Relaxed structures: Sr2OI2

In Sr2OI2, one I atom in 12 was replaced by S, Br or Te. All runs used one cell of 30 atoms, in which the atoms and the lattice relaxed.

Sr2OI2 (Ibam), relaxed in HSE06:
{"group": "Ibam", "cell": {"a": 7.664, "b": 13.016, "c": 6.486}, "sites": [["I", "8j", 0.1479, 0.35, 0.5], ["O", "4a", 0, 0, 0.25], ["Sr", "8j", 0.169, 0.0883, 0.5]]}

Sr2OI2 (Ibam), relaxed in PBEsol:
{"group": "Ibam", "cell": {"a": 7.384, "b": 12.937, "c": 6.425}, "sites": [["I", "8j", 0.1486, 0.3497, 0.5], ["O", "4a", 0, 0, 0.25], ["Sr", "8j", 0.1724, 0.0899, 0.5]]}

S substituting for I in Sr2OI2 (Ibam), 1 in 12, spin-polarized, relaxed in HSE06:
30
Lattice="-3.7575 6.4139 -3.177 -3.8161 -6.5227 -3.3271 -7.5527 0.1165 12.9839" pbc="T T T"
O -7.688 -0.16 -4.885
Sr -6.524 1.352 -3.386
I -4.841 -2.13 -3.13
O -7.496 0.062 -1.626
S -3.06 -1.906 -0.553
Sr -1.565 0.857 -0.052
I -6.492 -4.518 -0.043
Sr -6.113 -1.098 -0.029
Sr -8.766 1.154 0.044
I -4.926 2.048 -0.029
Sr -4.998 5.329 0.235
O -7.476 -0.01 1.642
I -4.67 -1.873 3.089
I -8.667 -4.522 3.245
Sr -8.779 -1.152 3.256
Sr -6.22 1.161 3.271
I -10.125 1.969 3.254
I -6.395 4.581 3.35
O -7.488 -0.013 4.89
Sr -10.17 -5.316 6.457
I -10.246 -1.927 6.515
Sr -13.839 -1.134 6.523
Sr -8.829 1.149 6.495
I -12.398 1.865 6.469
Sr -6.21 -1.093 6.561
I -8.615 4.558 6.586
O -7.569 0.025 8.142
I -10.246 2.02 9.739
Sr -8.877 -1.171 9.776
O -7.606 0.01 11.392

S substituting for I in Sr2OI2 (Ibam), 1 in 12, spin-polarized, relaxed in PBEsol:
30
Lattice="-3.6533 6.3673 -3.1429 -3.6898 -6.4586 -3.2817 -7.3378 0.1177 12.8422" pbc="T T T"
O -7.423 -0.141 -4.822
Sr -6.298 1.397 -3.334
I -4.69 -2.134 -3.071
O -7.266 0.077 -1.605
S -2.963 -1.876 -0.551
I -6.282 -4.477 -0.05
Sr -5.929 -1.1 -0.013
Sr -1.543 0.844 -0.048
Sr -8.535 1.182 0.039
I -4.811 2.039 -0.023
Sr -4.868 5.276 0.216
O -7.274 0.005 1.629
I -4.568 -1.846 3.073
I -8.413 -4.472 3.195
Sr -8.561 -1.146 3.223
Sr -6.033 1.186 3.236
I -9.855 1.958 3.218
I -6.211 4.551 3.309
O -7.285 0.001 4.839
Sr -9.811 -5.238 6.395
Sr -8.588 1.175 6.436
I -12.029 1.867 6.406
I -9.93 -1.9 6.468
Sr -13.392 -1.13 6.456
Sr -6.016 -1.1 6.479
I -8.367 4.524 6.521
O -7.336 0.035 8.057
I -9.958 1.992 9.644
Sr -8.618 -1.174 9.678
O -7.362 0.02 11.268

S substituting for I in Sr2OI2 (Ibam), 1 in 12, spin-polarized, relaxed in r2SCAN:
30
Lattice="-3.7189 6.4422 -3.1883 -3.7698 -6.5405 -3.3252 -7.4794 0.1075 13.016" pbc="T T T"
O -7.59 -0.152 -4.892
Sr -6.428 1.367 -3.376
I -4.812 -2.122 -3.141
O -7.417 0.06 -1.626
S -2.992 -1.906 -0.516
I -6.403 -4.534 -0.044
Sr -6.05 -1.114 -0.02
Sr -1.55 0.873 -0.049
Sr -8.687 1.17 0.042
I -4.906 2.054 -0.035
Sr -4.954 5.338 0.217
O -7.406 -0.008 1.647
I -4.664 -1.883 3.114
I -8.598 -4.539 3.249
Sr -8.703 -1.166 3.264
Sr -6.158 1.178 3.28
I -10.017 1.972 3.262
I -6.317 4.596 3.351
O -7.42 -0.011 4.902
Sr -10.036 -5.323 6.481
I -10.108 -1.936 6.541
Sr -13.674 -1.147 6.541
Sr -8.744 1.166 6.518
I -12.285 1.879 6.493
Sr -6.148 -1.114 6.571
I -8.545 4.57 6.603
O -7.488 0.023 8.166
Sr -8.781 -1.184 9.806
I -10.126 2.017 9.768
O -7.516 0.012 11.42

Br substituting for I in Sr2OI2 (Ibam), 1 in 12, relaxed in HSE06:
30
Lattice="-3.8542 6.469 -3.231 -3.8213 -6.4521 -3.2348 -7.6785 0.0227 12.9351" pbc="T T T"
O -7.682 0.05 -4.842
Sr -6.431 1.266 -3.236
I -4.937 -1.905 -3.132
O -7.7 0.055 -1.625
I -6.53 -4.495 0.007
Br -2.466 -1.959 -0.004
Sr -6.405 -1.11 -0.023
Sr -1.367 1.091 -0.006
Sr -9.006 1.174 0
I -4.947 1.929 0
Sr -5.151 5.332 -0.017
O -7.701 0.017 1.612
I -4.881 -1.896 3.113
I -8.81 -4.5 3.232
Sr -9.009 -1.123 3.231
Sr -6.386 1.143 3.23
I -10.385 1.965 3.219
I -6.582 4.532 3.208
O -7.681 -0.008 4.849
Sr -10.224 -5.296 6.477
I -10.415 -1.915 6.493
Sr -14.077 -1.101 6.49
Sr -6.384 -1.137 6.48
Sr -8.982 1.148 6.478
I -12.614 1.951 6.471
I -8.813 4.552 6.47
O -7.691 -0.005 8.094
Sr -8.998 -1.146 9.733
I -10.365 1.965 9.711
O -7.69 0.017 11.327

Br substituting for I in Sr2OI2 (Ibam), 1 in 12, relaxed in PBEsol:
30
Lattice="-3.682 6.4231 -3.2035 -3.6878 -6.4304 -3.2111 -7.366 0.004 12.8248" pbc="T T T"
O -7.38 0.02 -4.81
I -4.778 -1.938 -3.167
Sr -6.168 1.284 -3.224
O -7.357 0.031 -1.611
I -6.267 -4.472 0.003
Br -2.538 -1.89 -0.019
Sr -6.037 -1.128 -0.028
Sr -8.64 1.148 0.01
Sr -1.353 1.092 -0.009
I -4.774 1.95 -0.002
Sr -4.933 5.276 0.002
O -7.347 -0.016 1.596
I -4.707 -1.925 3.141
I -8.465 -4.519 3.208
Sr -8.63 -1.18 3.193
Sr -6.087 1.144 3.212
I -9.955 1.91 3.199
I -6.28 4.493 3.2
O -7.36 -0.028 4.808
Sr -9.805 -5.287 6.416
I -9.974 -1.945 6.42
Sr -6.098 -1.179 6.427
Sr -13.462 -1.148 6.43
Sr -8.645 1.137 6.413
I -12.127 1.919 6.407
I -8.447 4.487 6.419
O -7.386 -0.026 8.027
Sr -8.674 -1.178 9.645
I -9.977 1.936 9.617
O -7.387 -0.017 11.231

Br substituting for I in Sr2OI2 (Ibam), 1 in 12, relaxed in r2SCAN:
30
Lattice="-3.7738 6.5011 -3.2441 -3.7656 -6.499 -3.249 -7.5396 0.0095 12.9863" pbc="T T T"
O -7.549 0.027 -4.866
Sr -6.32 1.284 -3.257
I -4.88 -1.94 -3.176
O -7.546 0.037 -1.631
I -6.391 -4.521 0.004
Br -2.498 -1.94 -0.009
Sr -6.236 -1.132 -0.026
Sr -1.362 1.099 -0.006
Sr -8.841 1.167 0.004
I -4.886 1.954 -0.003
Sr -5.048 5.344 -0.009
O -7.54 -0.002 1.617
I -8.674 -4.551 3.245
I -4.82 -1.932 3.155
Sr -8.836 -1.165 3.238
Sr -6.253 1.151 3.247
I -10.176 1.953 3.238
I -6.425 4.547 3.232
O -7.537 -0.02 4.868
Sr -10.045 -5.341 6.502
I -10.199 -1.953 6.507
Sr -6.258 -1.171 6.507
Sr -13.803 -1.143 6.513
Sr -8.831 1.15 6.498
I -12.421 1.951 6.496
I -8.666 4.552 6.497
O -7.556 -0.017 8.127
I -10.178 1.967 9.744
Sr -8.854 -1.176 9.77
O -7.557 -0.005 11.373

Te substituting for I in Sr2OI2 (Ibam), 1 in 12, spin-polarized, relaxed in HSE06:
30
Lattice="-3.8425 6.5281 -3.2859 -3.8262 -6.4955 -3.2387 -7.5865 -0.0373 12.9556" pbc="T T T"
O -7.629 0.043 -4.897
I -4.926 -1.977 -3.267
Sr -6.324 1.189 -3.274
O -7.608 0.01 -1.661
Sr -6.314 -1.186 -0.07
I -6.576 -4.613 0.044
Sr -8.877 1.139 -0.037
I -4.955 1.977 -0.01
Sr -5.064 5.355 -0.046
Sr -1.388 1.087 0.064
Te -2.93 -1.97 0.195
O -7.599 -0.035 1.588
I -4.777 -1.976 3.087
Sr -8.915 -1.139 3.209
Sr -6.292 1.133 3.184
I -10.241 1.993 3.179
I -6.529 4.567 3.189
I -8.792 -4.519 3.29
O -7.561 -0.032 4.825
I -10.303 -1.925 6.433
Sr -13.985 -1.145 6.417
Sr -8.858 1.167 6.431
I -12.563 1.969 6.402
I -8.757 4.603 6.445
Sr -10.222 -5.347 6.511
Sr -6.289 -1.145 6.489
O -7.621 -0.01 8.082
Sr -8.952 -1.168 9.657
I -10.287 1.955 9.664
O -7.692 -0.073 11.343

Te substituting for I in Sr2OI2 (Ibam), 1 in 12, spin-polarized, relaxed in PBEsol:
30
Lattice="-3.7193 6.4869 -3.244 -3.6849 -6.4541 -3.2183 -7.306 -0.0054 12.8101" pbc="T T T"
O -7.344 0.076 -4.846
I -4.78 -1.958 -3.23
Sr -6.066 1.235 -3.243
O -7.342 0.045 -1.65
Sr -6.083 -1.173 -0.078
I -6.325 -4.557 0.022
Sr -8.603 1.177 -0.05
I -4.8 1.988 -0.01
Sr -4.902 5.327 -0.044
Sr -1.349 1.116 0.06
Te -2.761 -1.931 0.166
O -7.352 -0.016 1.561
I -4.614 -1.936 3.022
Sr -6.066 1.164 3.142
I -9.899 1.985 3.133
I -6.306 4.549 3.136
I -8.477 -4.48 3.224
Sr -8.643 -1.142 3.162
O -7.302 -0.029 4.765
I -12.089 1.971 6.329
Sr -9.803 -5.287 6.416
I -9.932 -1.914 6.363
Sr -6.051 -1.157 6.41
Sr -13.467 -1.138 6.355
Sr -8.573 1.182 6.367
I -8.452 4.57 6.372
O -7.344 -0.006 7.996
Sr -8.648 -1.169 9.574
I -9.887 1.963 9.571
O -7.393 -0.046 11.22

Te substituting for I in Sr2OI2 (Ibam), 1 in 12, spin-polarized, relaxed in r2SCAN:
30
Lattice="-3.7933 6.5655 -3.2899 -3.7666 -6.5352 -3.2598 -7.467 -0.0143 12.9914" pbc="T T T"
O -7.511 0.063 -4.911
I -4.895 -1.985 -3.284
Sr -6.212 1.22 -3.288
O -7.495 0.031 -1.668
Sr -6.215 -1.182 -0.073
I -6.452 -4.618 0.029
Sr -8.761 1.174 -0.043
I -4.907 2.008 -0.01
Sr -4.997 5.398 -0.037
Sr -1.365 1.119 0.062
Te -2.809 -1.968 0.163
O -7.494 -0.02 1.587
I -4.741 -1.971 3.094
Sr -8.798 -1.15 3.21
Sr -6.2 1.164 3.192
I -10.087 2.007 3.183
I -6.415 4.604 3.196
I -8.678 -4.538 3.278
O -7.455 -0.025 4.834
Sr -13.778 -1.153 6.444
I -12.385 1.99 6.418
Sr -10.045 -5.368 6.511
I -10.13 -1.94 6.451
Sr -6.192 -1.161 6.499
Sr -8.739 1.186 6.452
I -8.65 4.626 6.466
O -7.505 -0.009 8.105
Sr -8.823 -1.178 9.691
I -10.1 1.978 9.698
O -7.569 -0.058 11.377
